Trigonal SrV2Sb2O7 from first principles

The starting structure is that of BaSb2Al2O7 (R32), with Al replaced by V, and Ba replaced by Sr.

VASP relaxed the atoms and the lattice in PBE+U, with PBE PAW potentials (O, V_pv, Sr_sv, Sb), a 520 eV cutoff, Gaussian smearing of 0.05 eV, U = 3.25 eV on V d and 4×4×3 k-points along the computed cell's own vectors. r2SCAN was run once at that geometry, with no U, from the same starting spins. The spins are collinear and spin–orbit coupling is left out, so no moment has an orbital part. An atom's moment is the part within a sphere round it, so the atoms' moments needn't add up to the cell's. In a test, such moments on V to Ni lay typically 0.2 to 0.4 μB from measured ordered moments. In a test, a search of spin orders like the one below ended with antiparallel spins for three in four known antiferromagnets, and with parallel ones for seven in eight ferromagnets.

Computing times, on virtual CPUs of a shared Intel Xeon server
Method | k-points | Work | Runs | Total CPU time
PBE+U (VASP) | 4×4×3 | 1 cell of 24 atoms, relaxed | 9 | 4.9 h
r2SCAN (VASP) | 4×4×3 | 1 cell of 24 atoms, fixed geometry | 1 | 76 min
A total includes any relaxation, mostly from another method's geometry, and further runs for band edges, spin states, other properties or references, whose cells and meshes can differ.

The PBE+U formation energy is against the pure elements, each relaxed by the same method but with no U on V. It includes the fitted corrections of Wang et al. (2021) that the Materials Project uses: −0.687 eV for each O and −1.700 eV for each V. In a test on known compounds, such values lay typically 0.05 eV per atom from measured enthalpies, and over 0.18 in one case of ten. It doesn't show whether the crystal is stable against other compounds.

The crystal is trigonal (R32). Its 24-atom cell in POSCAR format:
SrV2Sb2O7
1.0
5.6122 0 0
-2.8061 -1.6201 -8.1129
0 9.7207 0
O V Sr Sb
14 4 2 4
Direct
0.3506 0.3053 0.8989
0.7817 0.3053 0.7259
0.3256 0.3053 0.5279
0.9764 0.6947 0.7741
0.5453 0.6947 0.6011
0 0 0
0.5203 0.6947 0.9721
0.8506 0.3053 0.3989
0.2817 0.3053 0.2259
0.8256 0.3053 0.0279
0.4764 0.6947 0.2741
0.0453 0.6947 0.1011
0.5 0 0.5
0.0203 0.6947 0.4721
0.6152 0.2304 0.5384
0.8848 0.7696 0.9616
0.1152 0.2304 0.0384
0.3848 0.7696 0.4616
0.25 0.5 0.75
0.75 0.5 0.25
0.9115 0.8231 0.6372
0.5885 0.1769 0.8628
0.4115 0.8231 0.1372
0.0885 0.1769 0.3628

Spin moments in μB, in the same order of atoms:
PBE+U: 0.01 0.00 0.00 0.00 0.01 0.00 0.00 −0.01 0.00 0.00 0.00 −0.01 0.00 0.00 1.83 1.83 −1.83 −1.83 0.00 0.00 −0.01 −0.01 0.01 0.01
r2SCAN: 0.00 0.00 0.00 0.00 0.00 0.00 0.00 0.00 0.00 0.00 0.00 0.00 0.00 0.00 1.74 1.74 −1.74 −1.74 0.00 0.00 −0.01 −0.01 0.01 0.01

Property | Method and value
Net spin moment of the 24-atom cell | PBE+U gives 0.00 μB, r2SCAN gives 0.00 μB
Formation energy | PBE+U gives −2.274 eV/atom
Volume | PBE+U gives 18.44 Å³ per atom

In PBE+U the state given has antiparallel spins that cancel, and a gap at the computed k-points. Its spins started with sizes of 3 μB on V. The cell was doubled to hold this order. The crystal was first relaxed from a start with parallel spins, and two other patterns of signs were then tried at that geometry. The lower lay 19 meV per atom of V below the first state, so it was relaxed in its turn and is the one given. The first had parallel spins, with a net moment of 8.00 μB for this cell. An order that wasn't tried may lie lower. The relaxation kept the symmetry of the atoms and their starting spins. Any distortions of under 0.02 Å were then averaged out.